Crystal record: Cu4SnSb (P4mm)

Cu4SnSb was built from Ag4SnSb (Pm) by replacing Ag by Cu.

Method
We optimised the atoms and lattice with plane-wave PBEsol in our DFT code, keeping the symmetry. For comparison we relaxed it with the hybrid HSE06 (our DFT code), the machine-learned potential SevenNet-l3i5 and r2SCAN (our DFT code).

Computing times, on virtual CPUs of a shared AMD EPYC server
Method | k-points | One run
PBEsol (our DFT code) | 9×9×5 | 30 s on 1 CPU
r2SCAN (our DFT code) | 9×9×5 | 31 s on 1 CPU
OFR2 (VASP) | 9×9×5 | not given
HSE06 (our DFT code) | 7×7×4 | 86 s on 2 CPUs
SevenNet-l3i5 | n/a | under 1 s on 1 CPU
One run is the wall time to compute the 6-atom cell from scratch, at fixed geometry with those k-points, plus any analysis of its bands, orbitals and charges, which differs between methods.

HSE06 tends to make a metal's bands too wide and its moments too large, so a GGA is often nearer to measurement. The density of states is a broadened average over interpolated bands, and can be 20% or more from the value at the Fermi level itself.

Structure
The crystal is tetragonal, P4mm (No. 99), with a = 3.896 Å, c = 6.157 Å. Its sites are Cu 2c (0, 1/2, 0.000), 1b (1/2, 1/2, 0.736), 1a (0, 0, 0.262); Sn 1b (1/2, 1/2, 0.310); Sb 1a (0, 0, 0.692).

Properties
Formation energy (eV/atom): PBEsol gives −0.011, HSE06 gives −0.033, SevenNet-l3i5 gives 0.003, r2SCAN gives 0.034
Volume per atom (Å³): PBEsol gives 15.57, HSE06 gives 16.25, SevenNet-l3i5 gives 16.41, r2SCAN gives 15.90
Bulk modulus (GPa): PBEsol gives 109, HSE06 gives 91, SevenNet-l3i5 gives 96, r2SCAN gives 103
Density of states at E_F (states/eV per atom): PBEsol gives 0.29, HSE06 gives 0.26, r2SCAN gives 0.28
Shear modulus (GPa): PBEsol gives 43, HSE06 gives 35, SevenNet-l3i5 gives 17, r2SCAN gives 43
Debye temperature from elasticity (K): PBEsol gives 294, HSE06 gives 269, SevenNet-l3i5 gives 192, r2SCAN gives 297
Highest phonon at Γ (cm⁻¹): PBEsol gives 199, HSE06 gives 186, SevenNet-l3i5 gives 179, r2SCAN gives 194

It has no band gap in PBEsol, and the states at the Fermi level are mainly Sb p, Sn p and Cu d. It has none in HSE06 either.

Stability
At 0 K, PBEsol finds no imaginary vibration at the zone centre.